Orthorhombic Ti5Ag from first principles

Ti5Ag was built from Ti5Pd (Cmmm) by replacing Pd by Ag.

Method
We optimised the atoms and lattice with plane-wave r2SCAN, keeping the symmetry. For comparison we relaxed it with PBEsol.

Computing times, on virtual CPUs of a shared AMD EPYC server
Method | k-points | One run
r2SCAN | 9×9×11 | 79 s on 1 CPU
PBEsol | 9×9×11 | 49 s on 1 CPU
r2SCAN+rVV10 | 9×9×11 | 51 s on 1 CPU
HSE06 | 7×7×9 | 71 s on 6 CPUs
One run is the wall time to compute the 6-atom cell from scratch, at fixed geometry with those k-points, plus any analysis of its bands, orbitals and charges, which differs between methods.

The cell's proportions changed by 40% as it relaxed. The plasma energy is the unscreened one, from the bands' slopes on the Fermi surface, which was sampled on a fine grid of its own, and not on the k-mesh. It is not the plasmon's energy, which is shifted by transitions between bands. Among metals that have been measured, Drude fits to optical data mostly come within 10% of such values for simple and noble metals. They are up to about 40% lower for transition metals and their compounds, and lower still for strongly correlated ones. The mean over directions is a root mean square. The product ρλ of resistivity and mean free path follows from the Fermi surface alone, which was sampled on a fine grid of its own, and not on the k-mesh. It assumes one mean free path λ for all electrons, and gives neither ρ nor λ by itself. The smaller it is, the less resistivity a thin film's or wire's surfaces add. As a guide to real films it is rough: among metals that have been measured, fits to resistivity against thickness match it for some, and are larger for most, at times tenfold. The mean over directions is a harmonic one.

Properties
Formation energy (eV/atom): r2SCAN gives 0.069, PBEsol gives 0.036
Volume per atom (Å³): r2SCAN gives 17.16, PBEsol gives 16.60
Drude plasma energy (mean over directions), in eV: r2SCAN gives 3.28, PBEsol gives 3.58
Resistivity times mean free path, ρλ (mean over directions), in 10⁻¹⁶ Ω m²: r2SCAN gives 11.0, PBEsol gives 9.4

It has no band gap in r2SCAN, and the states at the Fermi level are mainly Ti d. It has none in HSE06 either. The machine-learned potential PET-OMAD-S has no result, as it relaxes the crystal to another structure.

Stability
At 0 K, PBEsol finds no imaginary vibration in a supercell of 162 atoms. In r2SCAN it is unstable against its elements.

Structure
The crystal is orthorhombic (Cmmm). Its primitive cell in JSON:
{"lattice_angstrom": [[2.0667, -6.0903, 0.0], [2.0667, 6.0903, 0.0], [0.0, 0.0, 4.0897]], "species": ["Ti", "Ti", "Ti", "Ti", "Ti", "Ag"], "fractional": [[0.0, 0.0, 0.0], [0.6721, 0.3279, 0.0], [0.3279, 0.6721, 0.0], [0.8318, 0.1682, 0.5], [0.1682, 0.8318, 0.5], [0.5, 0.5, 0.5]]}